Relaxed structures: KCeSiS4

The amount of P in KCeSiS4 was varied, by putting it in place of one S atom (site 2 of 4) in cells of 28 and 14 atoms. In each cell the atoms and the lattice relaxed.

KCeSiS4 (P21), spin-polarized, relaxed in PBEsol (our DFT code):
{"group": "P2_1", "cell": {"a": 6.443, "b": 6.545, "c": 8.66, "beta": 107.59}, "sites": [["Ce", "2a", 0.272, 0.0174, 0.9498], ["K", "2a", 0.2271, 0.0002, 0.433], ["S", "2a", 0.0859, 0.4883, 0.3365], ["S", "2a", 0.098, 0.4504, 0.9358], ["S", "2a", 0.4809, 0.749, 0.7685], ["S", "2a", 0.483, 0.7546, 0.2172], ["Si", "2a", 0.2849, 0.4883, 0.184]]}

KCeSiS4 (P21), spin-polarized, relaxed in r2SCAN (VASP):
{"group": "P2_1", "cell": {"a": 6.578, "b": 6.671, "c": 8.652, "beta": 107.27}, "sites": [["Ce", "2a", 0.2667, 0.0202, 0.946], ["K", "2a", 0.227, 0.9999, 0.4331], ["S", "2a", 0.0909, 0.4885, 0.3379], ["S", "2a", 0.0979, 0.4496, 0.9377], ["S", "2a", 0.4758, 0.7498, 0.2148], ["S", "2a", 0.4881, 0.7526, 0.769], ["Si", "2a", 0.2843, 0.4876, 0.1837]]}

P substituting for S (site 2 of 4) in KCeSiS4 (P21), 12.5% P, spin-polarized, relaxed in PBEsol (our DFT code):
14
Lattice="6.3358 0.0106 -0.0672 0.0106 6.4698 0.0187 -2.5567 0.0194 8.3269" pbc="T T T"
Ce 4.539 3.333 0.388
S 5.559 6.154 0.517
Si 1.338 3.162 1.444
S 2.568 4.897 1.784
S 2.747 1.596 1.894
S -0.291 3.189 2.813
K 0.35 6.477 3.621
K 3.411 3.263 4.641
S 4.115 6.413 5.509
S 1.049 4.863 6.445
S 1.232 1.675 6.518
Si 2.454 6.42 6.79
P -1.792 2.916 7.69
Ce -0.737 0.174 7.921

P substituting for S (site 2 of 4) in KCeSiS4 (P21), 12.5% P, spin-polarized, relaxed in r2SCAN (VASP):
14
Lattice="6.4536 0.021 -0.0362 0.0214 6.5984 0.0196 -2.5635 0.0167 8.3314" pbc="T T T"
Ce 4.637 3.434 0.42
S 5.684 6.274 0.527
Si 1.365 3.221 1.462
S 2.584 4.965 1.78
S 2.776 1.665 1.912
S -0.271 3.251 2.815
K 0.352 0.012 3.613
K 3.516 3.335 4.668
S 4.214 6.539 5.542
S 1.158 4.99 6.456
S 1.338 1.681 6.551
Si 2.554 6.546 6.816
P -1.803 2.954 7.729
Ce -0.714 0.202 7.921
